Relaxed structures: NiCu2Zn

In NiCu2Zn, every Cu atom was replaced by Mn, Ru, Pd or Ag. Each began in the structure of NiCu2Zn, and the atoms and the lattice relaxed within its symmetry.

NiPd2Zn (P4/mmm), held on the lattice of NiCu2Zn, spin-polarized, relaxed in PBEsol:
{"group": "P4/mmm", "cell": {"a": 3.538, "c": 3.641}, "sites": [["Ni", "1a", 0, 0, 0], ["Pd", "2e", 0, 0.5, 0.5], ["Zn", "1c", 0.5, 0.5, 0]]}
